Cubic WIrCoCu from first principles

WIrCoCu was modelled from NbRhCoCu (F-43m) by replacing Nb by W, then replacing Rh by Ir.

Our DFT code relaxed the cell in PBEsol, with our DFT code's soft PAW datasets, plane waves to 420 eV, Gaussian smearing of 0.1 eV. That geometry also served for the hybrid HSE06 (our DFT code). A copy was also relaxed with the machine-learned potential MACE-MPA-0 and r2SCAN (GPAW).

Computing times, on virtual CPUs of a shared AMD EPYC server
Method | k-points | One run
PBEsol (our DFT code) | 12×12×12 | 45 s on 1 CPU
MGGAC (VASP) | 12×12×12 | not given
r2SCAN (GPAW) | 12×12×12 | not given
HSE06 (our DFT code) | 10×10×10 | 46 s on 8 CPUs
RPA@PBEsol (VASP) | n/a | not given
MACE-MPA-0 | n/a | under 1 s on 1 CPU
PBEsol+DMFT (w2dynamics) | 18×18×18 | not given
One run is the wall time to compute the 4-atom cell from scratch, at fixed geometry with those k-points, plus any analysis of its bands, orbitals and charges, which differs between methods. The RPA's time for a cell covers about twenty starts of its program, on the primitive cell and several k-meshes, which count as one run. DMFT's k-points and times are for primitive cells, which can have fewer atoms, and one run covers its bands and all the iterations of its loop.

A machine-learned potential finds that this structure, once disturbed, distorts and gains at least 102 meV per atom. The Fermi velocity is from interpolated bands, which at times puts it 10 to 20% too low. HSE06 tends to make a metal's bands too wide and its moments too large, so a GGA is often nearer to measurement. The density of states is a broadened average over interpolated bands, and can be 20% or more from the value at the Fermi level itself. The spins were started parallel, and another order may lie lower.

data_WIrCoCu
_symmetry_space_group_name_H-M 'F-43m'
_symmetry_Int_Tables_number 216
_cell_length_a 5.931
_cell_length_b 5.931
_cell_length_c 5.931
_cell_angle_alpha 90
_cell_angle_beta 90
_cell_angle_gamma 90
loop_
_atom_site_label
_atom_site_fract_x
_atom_site_fract_y
_atom_site_fract_z
Co1 0.25 0.25 0.25
Cu1 0 0 0.5
W1 0 0 0
Ir1 0.25 0.25 0.75

Property | PBEsol | HSE06 | MACE-MPA-0 | r2SCAN
Formation energy (eV/atom) | 0.057 | n/a | 0.054 | 0.028
Spin moment per atom (μB) | 0.26 | 0.27 | n/a | 0.30
Volume per atom (Å³) | 13.04 | n/a | 13.49 | 13.34
Density of states at E_F (states/eV per atom) | 0.59 | 0.41 | n/a | 0.56
Highest phonon at Γ (cm⁻¹) | 222 | n/a | 181 | n/a
Mean Fermi velocity (10⁵ m/s) | 2.7 | n/a | n/a | 3.1

It has no band gap in PBEsol, and the states at the Fermi level are mainly Co d and W d. It has none in HSE06 either. LDA in the program GPAW disagrees on the density of states at E_F, giving 0.78 states/eV per atom. Dynamical mean-field theory (PBEsol+DMFT in w2dynamics; U = 7.3 eV and J = 0.88 eV on Co d) describes the paramagnet at 600 K. Such results depend on U and J. The paramagnet is a metal whose quasiparticles are damped, so its mass enhancement is rough. It has a mass enhancement of 1.8 and no large unscreened d moment.

At 0 K, PBEsol finds almost no stiffness against one strain. In PBEsol it is unstable against its elements. The RPA's numerical error is about 5 meV per atom in a crystal with a clear gap and 15 in one without (40 in a magnetic metal), or at times three times that, so it doesn't resolve smaller differences. Its formation energies count from magnetic elements whose own energies can be 0.1 to 0.2 eV per atom off. In RPA@PBEsol (VASP), at the PBEsol geometry and so with some strain energy, this crystal's formation energy from the elements is 0.084 eV/atom.